Hexagonal SbNbS4 from first principles

The starting structure is that of TaS2 (P6_3/mmc), with Ta replaced by equal parts of Sb and Nb in one ordered arrangement.

PBE+D3(BJ): plane-wave DFT (VASP), gave the structure

Computing times, on virtual CPUs of a shared server
Method | k-points | One run
PBE+D3(BJ) (VASP) | 13×13×3 | 98 s on 1 CPU
r2SCAN+rVV10 (VASP) | 13×13×3 | 5.8 min on 2 CPUs
One run is the wall time to compute the 6-atom cell from scratch, at fixed geometry with those k-points, plus any analysis of its bands, orbitals and charges, which differs between methods.

The density of states is a broadened average over interpolated bands, and can be 20% or more from the value at the Fermi level itself. The formation energy's elemental references include the S8 molecule.

The crystal is hexagonal (P-6m2). Its primitive cell in fractional coordinates:
a, b, c = 3.409, 3.409, 12.019 Å; α, β, γ = 90°, 90°, 120°
S 0.3333 0.6667 0.8553
S 0.6667 0.3333 0.3726
S 0.6667 0.3333 0.6274
S 0.3333 0.6667 0.1447
Nb 0 0 0.5
Sb 0 0 0

Property | PBE+D3(BJ)
Formation energy (eV/atom) | −0.546
Volume per atom (Å³) | 20.16
Density of states at E_F (states/eV per atom) | 0.67

It has no band gap in PBE+D3(BJ), and the states at the Fermi level are mainly Nb d and S p.